Tetragonal CaZrSb from first principles

CaZrSb was derived from CaScSb (P4/nmm) by replacing Sc by Zr.

We optimised the atoms and lattice with plane-wave r2SCAN in our DFT code, keeping the symmetry. For comparison we relaxed it with PBEsol (our DFT code).

Computing times, on virtual CPUs of a shared AMD EPYC server
Method | k-points | One run
r2SCAN (our DFT code) | 9×9×5 | 54 s on 1 CPU
PBEsol (our DFT code) | 9×9×5 | 34 s on 1 CPU
rMS-RPBEl (VASP) | 9×9×5 | not given
LAK (VASP) | 9×9×5 | not given
HSE12s (our DFT code) | 7×7×4 | 60 s on 4 CPUs
HSE06 (our DFT code) | 7×7×4 | 61 s on 4 CPUs
One run is the wall time to compute the 6-atom cell from scratch, at fixed geometry with those k-points, plus any analysis of its bands, orbitals and charges, which differs between methods.

The plasma energy is the unscreened one, from the bands' slopes on the Fermi surface, which was sampled on a fine grid of its own, and not on the k-mesh. It is not the plasmon's energy, which is shifted by transitions between bands. Among metals that have been measured, Drude fits to optical data mostly come within 10% of such values for simple and noble metals. They are up to about 40% lower for transition metals and their compounds, and lower still for strongly correlated ones. The mean over directions is a root mean square, and can be far from the value in any one direction: here the values in the basal plane and along c differ by a factor of up to 6.1. In so anisotropic a metal, the value for the direction that conducts least is rough, and can be off twofold or more. The resistivity is only the part that phonons cause in a perfect, ordered crystal, by the Boltzmann equation with harmonic phonons and no thermal expansion. In tests, half of 74 compounds measured 1.1 to 2 times r2SCAN's value, or 1.2 to 2.1 times PBEsol's, in part from their defects. A quarter measured more, carbides often several times as much, and a few about a third less than was computed. The mean over directions is the inverse of the mean conductivity, and is near a polycrystal's value.

The crystal is tetragonal (P4/nmm). Its primitive cell in extended XYZ format, in Å:
6
Lattice="4.394 0 0 0 4.394 0 0 0 8.3189" pbc="T T T"
Ca 2.197 0 2.858
Ca 0 2.197 5.46
Zr 0 0 0
Zr 2.197 2.197 0
Sb 2.197 0 6.177
Sb 0 2.197 2.142

Method | Formation energy (eV/atom) | Volume per atom (Å³) | Resistivity from phonons at 300 K (mean over directions), in μΩ cm | Drude plasma energy (mean over directions), in eV
r2SCAN | −0.927 | 26.77 | 26.2 | 2.65
PBEsol | −0.829 | 25.88 | 22.7 | 2.71

It has no band gap in r2SCAN, and the states at the Fermi level are mainly Zr d. It has none in HSE12s or HSE06 either.

At 0 K, r2SCAN finds no imaginary vibration in a supercell of 108 atoms.